Relaxed structures: SiC

Shear strain was applied to SiC between [010] and [100]. The strain is the decrease of the right angle between them, in hundredths of a radian. Only the atoms relaxed in the strained cells.

SiC (Cmmm), relaxed in PBE+D3(BJ) (Quantum ESPRESSO):
{"group": "Cmmm", "cell": {"a": 3.78, "b": 9.656, "c": 3.144}, "sites": [["C", "4i", 0, 0.071, 0], ["Si", "4j", 0, 0.1768, 0.5]]}

SiC (Cmmm), relaxed in LDA (CP2K):
{"group": "Cmmm", "cell": {"a": 3.764, "b": 9.588, "c": 3.117}, "sites": [["C", "4i", 0, 0.0712, 0], ["Si", "4j", 0, 0.1768, 0.5]]}

SiC (Cmmm), +2.25% shear strain between [010] and [100], relaxed in PBE+D3(BJ) (Quantum ESPRESSO):
{"group": "P2/m", "cell": {"a": 3.78, "b": 3.144, "c": 5.145, "beta": 110.26}, "sites": [["C", "2m", 0.0751, 0, 0.1419], ["Si", "2n", 0.1809, 0.5, 0.3535]]}

SiC (Cmmm), +2.25% shear strain between [010] and [100], relaxed in LDA (CP2K):
{"group": "P2/m", "cell": {"a": 3.764, "b": 3.117, "c": 5.11, "beta": 110.31}, "sites": [["C", "2m", 0.0752, 0, 0.1424], ["Si", "2n", 0.1809, 0.5, 0.3535]]}

SiC (Cmmm), +4.5% shear strain between [010] and [100], relaxed in PBE+D3(BJ) (Quantum ESPRESSO):
{"group": "P2/m", "cell": {"a": 3.781, "b": 3.144, "c": 5.106, "beta": 109.13}, "sites": [["C", "2m", 0.0788, 0, 0.1416], ["Si", "2n", 0.1848, 0.5, 0.3533]]}

SiC (Cmmm), +4.5% shear strain between [010] and [100], relaxed in LDA (CP2K):
{"group": "P2/m", "cell": {"a": 3.765, "b": 3.117, "c": 5.072, "beta": 109.19}, "sites": [["C", "2m", 0.0789, 0, 0.1421], ["Si", "2n", 0.1848, 0.5, 0.3533]]}

SiC (Cmmm), +6.75% shear strain between [010] and [100], relaxed in PBE+D3(BJ) (Quantum ESPRESSO):
{"group": "P2/m", "cell": {"a": 3.782, "b": 3.144, "c": 5.067, "beta": 107.99}, "sites": [["C", "2m", 0.0823, 0, 0.1411], ["Si", "2n", 0.1887, 0.5, 0.3529]]}

SiC (Cmmm), +6.75% shear strain between [010] and [100], relaxed in LDA (CP2K):
{"group": "P2/m", "cell": {"a": 3.766, "b": 3.117, "c": 5.033, "beta": 108.05}, "sites": [["C", "2m", 0.0824, 0, 0.1416], ["Si", "2n", 0.1886, 0.5, 0.3529]]}
